Relaxed structures: YBa2Cu3O6

Films of YBa2Cu3O6 with (101) faces were cut to different thicknesses. Each has the bulk's composition, and bare surfaces. The in-plane lattice was held at the bulk's, and all atoms relaxed.

YBa2Cu3O6 (P4/mmm), relaxed in PBE:
{"group": "P4/mmm", "cell": {"a": 3.873, "c": 12.147}, "sites": [["Ba", "2h", 0.5, 0.5, 0.1966], ["Cu", "1a", 0, 0, 0], ["Cu", "2g", 0, 0, 0.3686], ["O", "2g", 0, 0, 0.1488], ["O", "4i", 0, 0.5, 0.3809], ["Y", "1d", 0.5, 0.5, 0.5]]}

The (101) surface of YBa2Cu3O6 (P4/mmm), 3.7 Å film, relaxed in PBE:
12
Lattice="12.7498 0 0 0 3.8735 0 0 0 15.8115" pbc="T T F"
Cu 7.134 0 6.688
O 7.097 1.937 6.668
Ba 1.793 1.937 6.815
O 0.362 0 7.059
O 3.949 0 7.194
Cu 11.573 0 7.906
Y 5.198 1.937 7.906
O 6.447 0 8.617
O 10.034 0 8.753
Ba 8.603 1.937 8.997
Cu 3.263 0 9.124
O 3.299 1.937 9.144

The (101) surface of YBa2Cu3O6 (P4/mmm), 7.4 Å film, relaxed in PBE:
24
Lattice="12.7498 0 0 0 3.8735 0 0 0 19.5019" pbc="T T F"
Cu 6.698 0 6.108
O 6.568 1.937 6.211
Ba 1.653 1.937 7.163
O 3.647 0 7.425
O 10.001 0 7.717
Y 5.153 1.937 7.935
Cu 11.694 0 8.142
O 6.439 0 8.31
O 0.703 0 8.502
Ba 8.673 1.937 8.515
Cu 3.117 0 9.312
O 3.208 1.937 9.371
O 6.012 1.937 10.131
Cu 6.103 0 10.19
O 8.517 0 11
Ba 0.547 1.937 10.987
O 2.78 0 11.192
Cu 10.275 0 11.36
Y 4.067 1.937 11.567
O 11.968 0 11.785
O 5.572 0 12.077
Ba 7.566 1.937 12.339
O 2.652 1.937 13.291
Cu 2.521 0 13.394

The (101) surface of YBa2Cu3O6 (P4/mmm), 11.1 Å film, relaxed in PBE:
36
Lattice="12.7498 0 0 0 3.8735 0 0 0 23.1922" pbc="T T F"
Cu 6.948 0 6.329
O 6.733 1.937 6.338
Ba 1.786 1.937 6.991
O 3.755 0 7.395
O 9.97 0 7.82
Cu 11.703 0 7.999
Y 5.238 1.937 7.976
O 0.741 0 8.269
O 6.529 0 8.356
Ba 8.757 1.937 8.803
Cu 3.123 0 9.239
O 3.183 1.937 9.287
Cu 6.135 0 10.245
O 5.958 1.937 10.192
Ba 0.47 1.937 10.582
O 2.669 0 11.117
O 8.636 0 11.186
Cu 10.396 0 11.596
Y 4.021 1.937 11.596
O 12.157 0 12.006
O 5.374 0 12.075
Ba 7.573 1.937 12.611
Cu 1.908 0 12.947
O 2.084 1.937 13.001
O 4.86 1.937 13.905
Cu 4.92 0 13.954
Ba 12.036 1.937 14.389
O 1.514 0 14.836
O 7.301 0 14.923
Cu 9.089 0 15.193
Y 2.804 1.937 15.217
O 10.823 0 15.373
O 4.288 0 15.797
Ba 6.257 1.937 16.201
Cu 1.095 0 16.863
O 1.31 1.937 16.855
